Relaxed structures: TiPtTe4

One point defect at a time was put into TiPtTe4: Ti vacancy; Te vacancy (next to 3 Pt). The perfect cell has 24 atoms. Its lattice was held, and the atoms relaxed.

TiPtTe4 (P-3m1), relaxed in r2SCAN+D3(BJ):
{"group": "P-3m1", "cell": {"a": 3.931, "c": 11.879}, "sites": [["Pt", "1a", 0, 0, 0], ["Te", "2d", "1/3", "2/3", 0.1184], ["Te", "2d", "1/3", "2/3", 0.6368], ["Ti", "1b", 0, 0, 0.5]]}

TiPtTe4 (P-3m1), relaxed in rVV10:
{"group": "P-3m1", "cell": {"a": 4.003, "c": 12.012}, "sites": [["Pt", "1a", 0, 0, 0], ["Te", "2d", "1/3", "2/3", 0.3632], ["Te", "2d", "1/3", "2/3", 0.8799], ["Ti", "1b", 0, 0, 0.5]]}

A neutral Ti vacancy in TiPtTe4 (P-3m1), 24-atom cell, relaxed in r2SCAN+D3(BJ):
{"group": "P-3m1", "cell": {"a": 7.862, "c": 11.879}, "sites": [["Pt", "1a", 0, 0, 0], ["Pt", "3e", 0, 0.5, 0], ["Te", "2d", "1/3", "2/3", 0.3624], ["Te", "2d", "1/3", "2/3", 0.876], ["Te", "6i", 0.167, 0.3339, 0.1182], ["Te", "6i", 0.169, 0.3379, 0.6305], ["Ti", "3f", 0, 0.5, 0.5]]}

A neutral Ti vacancy in TiPtTe4 (P-3m1), 24-atom cell, relaxed in rVV10:
{"group": "P-3m1", "cell": {"a": 8.006, "c": 12.012}, "sites": [["Pt", "1a", 0, 0, 0], ["Pt", "3e", 0, 0.5, 0], ["Te", "2d", "1/3", "2/3", 0.3623], ["Te", "2d", "1/3", "2/3", 0.8734], ["Te", "6i", 0.167, 0.334, 0.12], ["Te", "6i", 0.1686, 0.3372, 0.6304], ["Ti", "3f", 0, 0.5, 0.5]]}

A neutral Te vacancy (next to 3 Pt) in TiPtTe4 (P-3m1), 24-atom cell, relaxed in r2SCAN+D3(BJ):
{"group": "P3m1", "cell": {"a": 7.862, "c": 11.879}, "sites": [["Pt", "1b", "1/3", "2/3", 0.0016], ["Pt", "3d", 0.3438, 0.1719, 0.9955], ["Te", "1a", 0, 0, 0.6373], ["Te", "1c", "2/3", "1/3", 0.3633], ["Te", "1c", "2/3", "1/3", 0.8743], ["Te", "3d", 0.1648, 0.3296, 0.8864], ["Te", "3d", 0.1672, 0.3343, 0.3636], ["Te", "3d", 0.5011, 0.0021, 0.6376], ["Te", "3d", 0.5014, 0.0028, 0.1181], ["Ti", "1b", "1/3", "2/3", 0.5011], ["Ti", "3d", 0.3321, 0.166, 0.4995]]}

A neutral Te vacancy (next to 3 Pt) in TiPtTe4 (P-3m1), 24-atom cell, relaxed in rVV10:
{"group": "P3m1", "cell": {"a": 8.006, "c": 12.012}, "sites": [["Pt", "1b", "1/3", "2/3", 0.0022], ["Pt", "3d", 0.3433, 0.1717, 0.9963], ["Te", "1a", 0, 0, 0.6369], ["Te", "1c", "2/3", "1/3", 0.3628], ["Te", "1c", "2/3", "1/3", 0.8728], ["Te", "3d", 0.1647, 0.3294, 0.8855], ["Te", "3d", 0.1673, 0.3345, 0.3632], ["Te", "3d", 0.5012, 0.0023, 0.6372], ["Te", "3d", 0.5014, 0.0027, 0.1204], ["Ti", "1b", "1/3", "2/3", 0.501], ["Ti", "3d", 0.3317, 0.1658, 0.4988]]}
